Relaxed structures: Lu2Br5

A uniaxial stress strained Lu2Br5 along [010]. Positive strain is tensile. The atoms and the rest of the lattice relaxed, so that the only stress is the imposed one.

Lu2Br5 (P21/m), relaxed in r2SCAN+D3(BJ):
{"group": "P2_1/m", "cell": {"a": 7.944, "b": 3.806, "c": 13.028, "beta": 91.46}, "sites": [["Br", "2e", 0.0569, 0.75, 0.8101], ["Br", "2e", 0.1393, 0.25, 0.4251], ["Br", "2e", 0.311, 0.25, 0.9872], ["Br", "2e", 0.353, 0.75, 0.6219], ["Br", "2e", 0.3589, 0.75, 0.2194], ["Lu", "2e", 0.0997, 0.25, 0.6513], ["Lu", "2e", 0.4142, 0.75, 0.8423]]}

Lu2Br5 (P21/m), relaxed in rVV10:
{"group": "P2_1/m", "cell": {"a": 7.911, "b": 3.862, "c": 13.105, "beta": 90.65}, "sites": [["Br", "2e", 0.053, 0.75, 0.813], ["Br", "2e", 0.1439, 0.25, 0.4247], ["Br", "2e", 0.3068, 0.25, 0.9896], ["Br", "2e", 0.3546, 0.75, 0.2217], ["Br", "2e", 0.3552, 0.75, 0.621], ["Lu", "2e", 0.0962, 0.25, 0.6524], ["Lu", "2e", 0.4155, 0.75, 0.843]]}

Lu2Br5 (P21/m), relaxed in HSE06+D3(BJ):
{"group": "P2_1/m", "cell": {"a": 7.753, "b": 3.79, "c": 12.831, "beta": 90.54}, "sites": [["Br", "2e", 0.0536, 0.75, 0.814], ["Br", "2e", 0.1442, 0.25, 0.4252], ["Br", "2e", 0.3065, 0.25, 0.9904], ["Br", "2e", 0.3523, 0.75, 0.2228], ["Br", "2e", 0.3564, 0.75, 0.6207], ["Lu", "2e", 0.0963, 0.25, 0.6528], ["Lu", "2e", 0.4165, 0.75, 0.8429]]}

Lu2Br5 (P21/m), -3% uniaxial strain along [010], relaxed in r2SCAN+D3(BJ):
{"group": "P2_1/m", "cell": {"a": 8.017, "b": 3.692, "c": 13.177, "beta": 91.41}, "sites": [["Br", "2e", 0.057, 0.75, 0.8081], ["Br", "2e", 0.1411, 0.25, 0.4254], ["Br", "2e", 0.3096, 0.25, 0.9867], ["Br", "2e", 0.3545, 0.75, 0.6227], ["Br", "2e", 0.3582, 0.75, 0.2184], ["Lu", "2e", 0.0994, 0.25, 0.6497], ["Lu", "2e", 0.4115, 0.75, 0.8414]]}

Lu2Br5 (P21/m), -3% uniaxial strain along [010], relaxed in rVV10:
{"group": "P2_1/m", "cell": {"a": 7.991, "b": 3.745, "c": 13.252, "beta": 90.65}, "sites": [["Br", "2e", 0.0536, 0.75, 0.8111], ["Br", "2e", 0.1455, 0.25, 0.425], ["Br", "2e", 0.3056, 0.25, 0.9895], ["Br", "2e", 0.3536, 0.75, 0.2207], ["Br", "2e", 0.357, 0.75, 0.6218], ["Lu", "2e", 0.0966, 0.25, 0.6507], ["Lu", "2e", 0.4131, 0.75, 0.8425]]}

Lu2Br5 (P21/m), -3% uniaxial strain along [010], relaxed in HSE06+D3(BJ):
{"group": "P2_1/m", "cell": {"a": 7.799, "b": 3.677, "c": 12.98, "beta": 90.67}, "sites": [["Br", "2e", 0.0546, 0.75, 0.8128], ["Br", "2e", 0.1473, 0.25, 0.4262], ["Br", "2e", 0.3048, 0.25, 0.9909], ["Br", "2e", 0.3497, 0.75, 0.2222], ["Br", "2e", 0.3584, 0.75, 0.6227], ["Lu", "2e", 0.0949, 0.25, 0.6516], ["Lu", "2e", 0.4159, 0.75, 0.8431]]}

Lu2Br5 (P21/m), -1.5% uniaxial strain along [010], relaxed in r2SCAN+D3(BJ):
{"group": "P2_1/m", "cell": {"a": 7.982, "b": 3.749, "c": 13.102, "beta": 91.46}, "sites": [["Br", "2e", 0.0571, 0.75, 0.8091], ["Br", "2e", 0.14, 0.25, 0.4252], ["Br", "2e", 0.3104, 0.25, 0.987], ["Br", "2e", 0.3537, 0.75, 0.6223], ["Br", "2e", 0.3585, 0.75, 0.2189], ["Lu", "2e", 0.0997, 0.25, 0.6506], ["Lu", "2e", 0.413, 0.75, 0.8419]]}

Lu2Br5 (P21/m), -1.5% uniaxial strain along [010], relaxed in rVV10:
{"group": "P2_1/m", "cell": {"a": 7.952, "b": 3.803, "c": 13.177, "beta": 90.67}, "sites": [["Br", "2e", 0.0533, 0.75, 0.8121], ["Br", "2e", 0.1446, 0.25, 0.4248], ["Br", "2e", 0.3063, 0.25, 0.9896], ["Br", "2e", 0.3541, 0.75, 0.2212], ["Br", "2e", 0.3561, 0.75, 0.6214], ["Lu", "2e", 0.0965, 0.25, 0.6516], ["Lu", "2e", 0.4144, 0.75, 0.8428]]}

Lu2Br5 (P21/m), -1.5% uniaxial strain along [010], relaxed in HSE06+D3(BJ):
{"group": "P2_1/m", "cell": {"a": 7.779, "b": 3.734, "c": 12.905, "beta": 90.62}, "sites": [["Br", "2e", 0.054, 0.75, 0.8132], ["Br", "2e", 0.1455, 0.25, 0.4256], ["Br", "2e", 0.3057, 0.25, 0.9906], ["Br", "2e", 0.3511, 0.75, 0.2224], ["Br", "2e", 0.3574, 0.75, 0.6216], ["Lu", "2e", 0.096, 0.25, 0.6522], ["Lu", "2e", 0.416, 0.75, 0.8429]]}

Lu2Br5 (P21/m), +1.5% uniaxial strain along [010], relaxed in r2SCAN+D3(BJ):
{"group": "P2_1/m", "cell": {"a": 7.905, "b": 3.863, "c": 12.956, "beta": 91.42}, "sites": [["Br", "2e", 0.0565, 0.75, 0.8111], ["Br", "2e", 0.1387, 0.25, 0.425], ["Br", "2e", 0.3114, 0.25, 0.9873], ["Br", "2e", 0.3523, 0.75, 0.6215], ["Br", "2e", 0.3593, 0.75, 0.2199], ["Lu", "2e", 0.0996, 0.25, 0.652], ["Lu", "2e", 0.4152, 0.75, 0.8425]]}

Lu2Br5 (P21/m), +1.5% uniaxial strain along [010], relaxed in rVV10:
{"group": "P2_1/m", "cell": {"a": 7.867, "b": 3.919, "c": 13.035, "beta": 90.61}, "sites": [["Br", "2e", 0.0525, 0.75, 0.8139], ["Br", "2e", 0.1434, 0.25, 0.4246], ["Br", "2e", 0.3072, 0.25, 0.9896], ["Br", "2e", 0.3544, 0.75, 0.6206], ["Br", "2e", 0.3551, 0.75, 0.2221], ["Lu", "2e", 0.0959, 0.25, 0.653], ["Lu", "2e", 0.4164, 0.75, 0.8432]]}

Lu2Br5 (P21/m), +1.5% uniaxial strain along [010], relaxed in HSE06+D3(BJ):
{"group": "P2_1/m", "cell": {"a": 7.713, "b": 3.847, "c": 12.765, "beta": 90.48}, "sites": [["Br", "2e", 0.0528, 0.75, 0.8148], ["Br", "2e", 0.1436, 0.25, 0.4251], ["Br", "2e", 0.3069, 0.25, 0.9902], ["Br", "2e", 0.3527, 0.75, 0.2232], ["Br", "2e", 0.3555, 0.75, 0.6202], ["Lu", "2e", 0.0958, 0.25, 0.6536], ["Lu", "2e", 0.4172, 0.75, 0.8429]]}

Lu2Br5 (P21/m), +3% uniaxial strain along [010], relaxed in r2SCAN+D3(BJ):
{"group": "P2_1/m", "cell": {"a": 7.861, "b": 3.92, "c": 12.885, "beta": 91.36}, "sites": [["Br", "2e", 0.056, 0.75, 0.812], ["Br", "2e", 0.1383, 0.25, 0.425], ["Br", "2e", 0.3117, 0.25, 0.9873], ["Br", "2e", 0.3517, 0.75, 0.621], ["Br", "2e", 0.3596, 0.75, 0.2203], ["Lu", "2e", 0.0992, 0.25, 0.6526], ["Lu", "2e", 0.4162, 0.75, 0.8427]]}

Lu2Br5 (P21/m), +3% uniaxial strain along [010], relaxed in rVV10:
{"group": "P2_1/m", "cell": {"a": 7.822, "b": 3.977, "c": 12.966, "beta": 90.56}, "sites": [["Br", "2e", 0.052, 0.75, 0.8148], ["Br", "2e", 0.1431, 0.25, 0.4246], ["Br", "2e", 0.3075, 0.25, 0.9894], ["Br", "2e", 0.3536, 0.75, 0.6202], ["Br", "2e", 0.3552, 0.75, 0.2226], ["Lu", "2e", 0.0951, 0.25, 0.6537], ["Lu", "2e", 0.4175, 0.75, 0.8433]]}

Lu2Br5 (P21/m), +3% uniaxial strain along [010], relaxed in HSE06+D3(BJ):
{"group": "P2_1/m", "cell": {"a": 7.666, "b": 3.904, "c": 12.703, "beta": 90.41}, "sites": [["Br", "2e", 0.0521, 0.75, 0.8157], ["Br", "2e", 0.1433, 0.25, 0.4251], ["Br", "2e", 0.3072, 0.25, 0.9899], ["Br", "2e", 0.3527, 0.75, 0.2237], ["Br", "2e", 0.3546, 0.75, 0.6198], ["Lu", "2e", 0.0947, 0.25, 0.6543], ["Lu", "2e", 0.4182, 0.75, 0.8429]]}

Lu2Br5 (P21/m), +3% uniaxial strain along [010], other dimensions held, relaxed in r2SCAN+D3(BJ):
{"group": "P2_1/m", "cell": {"a": 7.943, "b": 3.92, "c": 13.028, "beta": 91.44}, "sites": [["Br", "2e", 0.0568, 0.75, 0.8099], ["Br", "2e", 0.1362, 0.25, 0.425], ["Br", "2e", 0.3131, 0.25, 0.986], ["Br", "2e", 0.3502, 0.75, 0.6218], ["Br", "2e", 0.3631, 0.75, 0.2188], ["Lu", "2e", 0.1001, 0.25, 0.6519], ["Lu", "2e", 0.4139, 0.75, 0.8424]]}

Lu2Br5 (P21/m), +3% uniaxial strain along [010], other dimensions held, relaxed in rVV10:
{"group": "P2_1/m", "cell": {"a": 7.911, "b": 3.977, "c": 13.105, "beta": 90.65}, "sites": [["Br", "2e", 0.053, 0.75, 0.8129], ["Br", "2e", 0.1409, 0.25, 0.4244], ["Br", "2e", 0.3091, 0.25, 0.9884], ["Br", "2e", 0.3519, 0.75, 0.621], ["Br", "2e", 0.359, 0.75, 0.2213], ["Lu", "2e", 0.0962, 0.25, 0.653], ["Lu", "2e", 0.4154, 0.75, 0.8431]]}

Lu2Br5 (P21/m), +3% uniaxial strain along [010], other dimensions held, relaxed in HSE06+D3(BJ):
{"group": "P2_1/m", "cell": {"a": 7.746, "b": 3.904, "c": 12.835, "beta": 90.57}, "sites": [["Br", "2e", 0.0528, 0.75, 0.8132], ["Br", "2e", 0.1409, 0.25, 0.4249], ["Br", "2e", 0.3088, 0.25, 0.9887], ["Br", "2e", 0.354, 0.75, 0.6202], ["Br", "2e", 0.3559, 0.75, 0.2218], ["Lu", "2e", 0.0974, 0.25, 0.6534], ["Lu", "2e", 0.4162, 0.75, 0.8427]]}
